Relaxed structures: Pb3Cd5S6Te2

In Pb3Cd5S6Te2, one S atom in 12 (site 2 of 6) was replaced by P, As or Se. All runs used one cell of 32 atoms, in which the atoms and the lattice relaxed.

Pb3Cd5S6Te2 (Cm), relaxed in r2SCAN:
{"group": "Cm", "cell": {"a": 29.641, "b": 4.28, "c": 7.31, "beta": 90.86}, "sites": [["Cd", "2a", 0.0011, 0, 0.6296], ["Cd", "2a", 0.1114, 0, 0.3066], ["Cd", "2a", 0.262, 0, 0.425], ["Cd", "2a", 0.3764, 0.5, 0.3942], ["Cd", "2a", 0.4949, 0, 0.1538], ["Pb", "2a", 0.1276, 0.5, 0.8266], ["Pb", "2a", 0.2655, 0.5, 0.9759], ["Pb", "2a", 0.3914, 0, 0.9166], ["S", "2a", 0.0796, 0.5, 0.1669], ["S", "2a", 0.0878, 0, 0.6361], ["S", "2a", 0.3368, 0, 0.2718], ["S", "2a", 0.3569, 0.5, 0.7313], ["S", "2a", 0.462, 0.5, 0.3081], ["S", "2a", 0.4804, 0, 0.7999], ["Te", "2a", 0.1974, 0, 0.101], ["Te", "2a", 0.2226, 0.5, 0.6026]]}

Pb3Cd5S6Te2 (Cm), relaxed in PBEsol:
{"group": "Cm", "cell": {"a": 29.304, "b": 4.24, "c": 7.18, "beta": 91.36}, "sites": [["Cd", "2a", 0.0018, 0, 0.6277], ["Cd", "2a", 0.1122, 0, 0.3096], ["Cd", "2a", 0.2619, 0, 0.4261], ["Cd", "2a", 0.3762, 0.5, 0.3918], ["Cd", "2a", 0.4947, 0, 0.1516], ["Pb", "2a", 0.1291, 0.5, 0.8322], ["Pb", "2a", 0.2674, 0.5, 0.9828], ["Pb", "2a", 0.3911, 0, 0.9162], ["S", "2a", 0.0797, 0.5, 0.1685], ["S", "2a", 0.0882, 0, 0.6398], ["S", "2a", 0.3361, 0, 0.2653], ["S", "2a", 0.3545, 0.5, 0.7298], ["S", "2a", 0.4615, 0.5, 0.3048], ["S", "2a", 0.48, 0, 0.7956], ["Te", "2a", 0.1969, 0, 0.0994], ["Te", "2a", 0.2228, 0.5, 0.6048]]}

P substituting for S (site 2 of 6) in Pb3Cd5S6Te2 (Cm), 1 in 12, relaxed in r2SCAN:
32
Lattice="2.7968 -4.3086 -6.7138 2.7998 4.3063 -6.711 13.6757 -2.1471 5.4782" pbc="T T T"
Cd 7.792 -0.003 -10.14
Cd 3.887 0 -9.218
S 6.236 -0.06 -8.135
Cd 11.52 -0.019 -7.734
Te 9.888 -2.15 -6.939
Cd 14.795 -2.151 -6.654
Pb 6.647 -2.161 -6.427
Pb 6.769 2.152 -6.422
S 17.382 -2.139 -6.335
P 4.569 -2.162 -4.651
S 4.506 2.145 -4.669
S 13.268 -2.142 -4.618
Pb 10.212 2.157 -3.983
Te 7.956 -4.337 -3.908
Pb 10.138 -2.152 -3.946
Te 7.963 0.034 -3.906
Cd 4.979 -0.016 -3.423
Pb 13.729 -4.288 -2.971
Pb 13.749 -0.012 -2.97
S 16.49 -4.294 -2.865
S 16.536 0.002 -2.807
Cd 1.063 0.003 -2.509
S 3.417 0.055 -1.42
S 11.22 -4.309 -1.18
S 11.232 0.014 -1.188
Cd 8.729 0.035 -1.03
Cd 16 -4.296 -0.282
Te 7.207 -2.142 -0.256
Cd 15.908 0.004 -0.255
Cd 11.977 -2.147 0.049
S 14.574 -2.156 0.372
S 10.535 -2.154 2.141

P substituting for S (site 2 of 6) in Pb3Cd5S6Te2 (Cm), 1 in 12, relaxed in PBEsol:
32
Lattice="2.7877 -4.2655 -6.582 2.7904 4.2646 -6.5803 13.5344 -2.1271 5.3313" pbc="T T T"
Cd 7.754 -0.015 -9.909
Cd 3.896 0 -9.04
S 6.197 -0.07 -7.948
Cd 11.43 -0.026 -7.589
Te 9.799 -2.129 -6.828
Cd 14.679 -2.132 -6.581
S 17.232 -2.118 -6.278
Pb 6.747 2.134 -6.274
Pb 6.614 -2.138 -6.227
S 13.091 -2.124 -4.61
S 4.479 2.126 -4.583
P 4.524 -2.138 -4.512
Te 7.886 -4.289 -3.867
Te 7.878 0.029 -3.864
Pb 10.149 2.131 -3.862
Pb 10.086 -2.127 -3.845
Cd 4.972 0.002 -3.323
Pb 13.601 -4.24 -2.952
Pb 13.621 -0.017 -2.957
S 16.342 -4.253 -2.874
S 16.384 0.004 -2.828
Cd 1.089 0.005 -2.464
S 3.395 0.068 -1.371
S 11.13 0.007 -1.25
S 11.12 -4.264 -1.238
Cd 8.646 0.036 -1.013
Cd 15.856 -4.255 -0.326
Te 7.14 -2.125 -0.257
Cd 15.762 0.004 -0.308
Cd 11.873 -2.125 0.004
S 14.435 -2.135 0.298
S 10.371 -2.131 2.034

As substituting for S (site 2 of 6) in Pb3Cd5S6Te2 (Cm), 1 in 12, relaxed in r2SCAN:
32
Lattice="2.7932 -4.3219 -6.7247 2.7959 4.3186 -6.7215 13.6903 -2.1536 5.5007" pbc="T T T"
Cd 7.843 -0.086 -10.107
Cd 3.881 0.001 -9.23
S 6.235 -0.07 -8.144
Cd 11.526 -0.025 -7.756
Te 9.887 -2.155 -6.953
Cd 14.785 -2.163 -6.658
Pb 6.782 2.158 -6.452
Pb 6.647 -2.167 -6.443
S 17.368 -2.16 -6.327
S 4.512 2.147 -4.707
As 4.537 -2.176 -4.589
S 13.267 -2.144 -4.615
Pb 10.143 -2.155 -3.958
Pb 10.236 2.159 -3.988
Te 7.98 -4.362 -3.917
Te 7.978 0.044 -3.916
Cd 5.025 0.052 -3.379
Pb 13.731 -4.298 -2.98
Pb 13.759 -0.012 -2.966
S 16.496 -4.304 -2.854
S 16.549 0.003 -2.796
Cd 1.057 0.006 -2.51
S 3.415 0.066 -1.415
S 11.231 -4.322 -1.17
S 11.233 0.015 -1.185
Cd 8.728 0.039 -1.041
Cd 15.941 -4.308 -0.28
Te 7.231 -2.152 -0.255
Cd 15.912 0.005 -0.242
Cd 11.972 -2.148 0.052
S 14.566 -2.147 0.39
S 10.552 -2.162 2.157

As substituting for S (site 2 of 6) in Pb3Cd5S6Te2 (Cm), 1 in 12, relaxed in PBEsol:
32
Lattice="2.784 -4.2822 -6.5931 2.7872 4.2772 -6.5886 13.5483 -2.1319 5.3514" pbc="T T T"
Cd 7.822 -0.119 -9.869
Cd 3.896 0 -9.053
S 6.201 -0.084 -7.958
Cd 11.432 -0.029 -7.613
Te 9.791 -2.13 -6.841
Cd 14.668 -2.146 -6.587
S 17.218 -2.138 -6.271
Pb 6.764 2.138 -6.311
Pb 6.602 -2.146 -6.229
S 13.092 -2.129 -4.606
S 4.485 2.124 -4.628
As 4.486 -2.159 -4.424
Te 7.906 -4.316 -3.885
Pb 10.094 -2.133 -3.854
Te 7.902 0.039 -3.884
Pb 10.176 2.137 -3.867
Cd 5.011 0.078 -3.273
Pb 13.606 -4.256 -2.962
Pb 13.632 -0.02 -2.953
S 16.353 -4.263 -2.863
S 16.4 0.004 -2.817
Cd 1.081 0.008 -2.465
S 3.388 0.083 -1.361
S 11.127 0.012 -1.251
S 11.129 -4.279 -1.234
Cd 8.638 0.049 -1.03
Cd 15.801 -4.267 -0.325
Te 7.163 -2.13 -0.257
Cd 15.761 0.007 -0.296
Cd 11.865 -2.126 0
S 14.425 -2.126 0.314
S 10.391 -2.142 2.048

Se substituting for S (site 2 of 6) in Pb3Cd5S6Te2 (Cm), 1 in 12, relaxed in r2SCAN:
32
Lattice="2.8151 -4.2917 -6.7434 2.815 4.2916 -6.7434 13.8187 -2.146 5.5287" pbc="T T T"
Cd 7.877 -0.062 -10.126
Cd 3.884 -0.003 -9.225
S 6.249 -0.015 -8.204
Cd 11.696 0.014 -7.727
Te 10.132 -2.145 -6.971
Cd 14.909 -2.151 -6.671
Pb 6.88 -2.146 -6.509
Pb 6.829 2.146 -6.502
S 17.509 -2.161 -6.3
Se 4.534 -2.148 -4.737
S 4.547 2.147 -4.742
S 13.425 -2.136 -4.609
Pb 10.224 -2.145 -3.978
Pb 10.224 2.145 -3.977
Te 8 -4.299 -3.881
Te 7.999 0.008 -3.885
Cd 5.057 0.062 -3.388
Pb 13.849 -4.296 -3.005
Pb 13.873 0.002 -2.979
S 16.625 -4.292 -2.809
S 16.662 0 -2.778
Cd 1.07 0.003 -2.48
S 3.435 0.015 -1.461
S 11.371 -4.288 -1.182
S 11.367 -0.004 -1.191
Cd 8.875 -0.013 -0.992
Cd 15.968 -4.294 -0.272
Te 7.277 -2.146 -0.228
Cd 16.061 0.002 -0.232
Cd 12.11 -2.141 0.075
S 14.703 -2.131 0.446
S 10.613 -2.158 2.125

Se substituting for S (site 2 of 6) in Pb3Cd5S6Te2 (Cm), 1 in 12, relaxed in PBEsol:
32
Lattice="2.7953 -4.2521 -6.6124 2.7952 4.2521 -6.6124 13.6823 -2.1263 5.405" pbc="T T T"
Cd 7.828 -0.067 -9.898
Cd 3.88 -0.003 -9.051
S 6.197 -0.014 -8.017
Cd 11.588 0.014 -7.58
Te 10.039 -2.125 -6.833
Cd 14.776 -2.132 -6.572
Pb 6.846 -2.127 -6.335
Pb 6.797 2.127 -6.328
S 17.342 -2.142 -6.219
Se 4.495 -2.128 -4.63
S 13.24 -2.115 -4.569
S 4.507 2.128 -4.644
Te 7.92 -4.259 -3.83
Pb 10.163 -2.125 -3.847
Te 7.919 0.007 -3.834
Pb 10.162 2.125 -3.841
Cd 5.028 0.066 -3.293
Pb 13.715 -4.256 -2.969
Pb 13.739 0.003 -2.94
S 16.472 -4.252 -2.801
S 16.506 0 -2.771
Cd 1.086 0.003 -2.437
S 3.404 0.014 -1.406
S 11.266 -4.248 -1.222
S 11.259 -0.004 -1.231
Cd 8.784 -0.015 -0.976
Cd 15.819 -4.254 -0.297
Cd 15.91 0.002 -0.257
Te 7.205 -2.128 -0.213
Cd 11.996 -2.121 0.043
S 14.556 -2.111 0.396
S 10.448 -2.138 2.034
